Y5O7 (C2/m)

Y5O7 was built from Y5S7 (C2/m) by replacing S by O.

How was it computed?
Our DFT code relaxed the cell in r2SCAN, with our DFT code's soft PAW datasets, plane waves to 500 eV, Gaussian smearing of 0.1 eV. A copy was also relaxed with the machine-learned potential MACE-MPA-0.

Computing times, on virtual CPUs of a shared Intel Xeon server
Method | k-points | One run
r2SCAN (our DFT code) | 9×9×3 | 2.4 min on 1 CPU
r2SCAN (VASP) | 9×9×3 | not given
r2SCAN+D3(BJ) (our DFT code) | 9×9×3 | 92 s on 1 CPU
HSE06 (our DFT code) | 9×9×3 | 2.7 min on 6 CPUs
MACE-MPA-0 | n/a | under 1 s on 1 CPU
One run is the wall time to compute the 12-atom cell from scratch, at fixed geometry with those k-points, plus any analysis of its bands, orbitals and charges, which differs between methods.

The density of states is a broadened average over interpolated bands, and can be 20% or more from the value at the Fermi level itself.

What does the calculation predict?
Method | Formation energy (eV/atom) | Volume per atom (Å³) | Density of states within 0.4 eV of E_F (states/eV per atom)
r2SCAN | −3.678 | 13.65 | 0.12
MACE-MPA-0 | −3.517 | 14.18 | n/a

It has no band gap in r2SCAN, and the states at the Fermi level are mainly Y d. It has none in HSE06 either.

What is known of its stability?
At 0 K, MACE-MPA-0 finds no imaginary vibration in a supercell of 48 atoms.

Where are the atoms?
data_Y5O7
_symmetry_space_group_name_H-M 'C2/m'
_symmetry_Int_Tables_number 12
_cell_length_a 10.999
_cell_length_b 3.252
_cell_length_c 9.521
_cell_angle_alpha 90
_cell_angle_beta 105.87
_cell_angle_gamma 90
loop_
_atom_site_label
_atom_site_fract_x
_atom_site_fract_y
_atom_site_fract_z
O1 0 0.5 0.5
O2 0.0475 0 0.787
O3 0.2595 0 0.6431
O4 0.6578 0 0.0502
Y1 0 0 0
Y2 0.1089 0 0.4165
Y3 0.3029 0 0.1897